Relaxed structures: LuNi4Sn

One point defect at a time was put into LuNi4Sn: Lu-on-Ni antisite; Sn vacancy; Lu vacancy. The perfect cell has 24 atoms. Its lattice was held, and the atoms relaxed.

A neutral Lu-on-Ni antisite in LuNi4Sn (F-43m), 24-atom cell, relaxed in PBE (VASP):
{"group": "R3m", "cell": {"a": 9.906, "c": 12.133}, "sites": [["Lu", "3a", 0, 0, 0.0052], ["Lu", "3a", 0, 0, 0.616], ["Lu", "9b", 0.0141, 0.5071, 0.0025], ["Ni", "9b", 0.0118, 0.5059, 0.6258], ["Ni", "9b", 0.0855, 0.171, 0.7895], ["Ni", "9b", 0.1724, 0.0862, 0.4492], ["Ni", "18c", 0.0837, 0.4166, 0.7956], ["Sn", "3a", 0, 0, 0.2476], ["Sn", "9b", 0.1737, 0.3474, 0.5854]]}

A neutral Sn vacancy in LuNi4Sn (F-43m), 24-atom cell, relaxed in PBE (VASP):
{"group": "P-43m", "cell": {"a": 7.005}, "sites": [["Lu", "4e", 0.2211, 0.2211, 0.7789], ["Ni", "4e", 0.3766, 0.3766, 0.3766], ["Ni", "12i", 0.1311, 0.1311, 0.3839], ["Sn", "3c", 0, 0.5, 0.5]]}

A neutral Lu vacancy in LuNi4Sn (F-43m), 24-atom cell, relaxed in PBE (VASP):
{"group": "P-43m", "cell": {"a": 7.005}, "sites": [["Lu", "3c", 0, 0.5, 0.5], ["Ni", "4e", 0.3779, 0.3779, 0.6221], ["Ni", "12i", 0.1295, 0.1295, 0.6187], ["Sn", "4e", 0.2082, 0.2082, 0.2082]]}
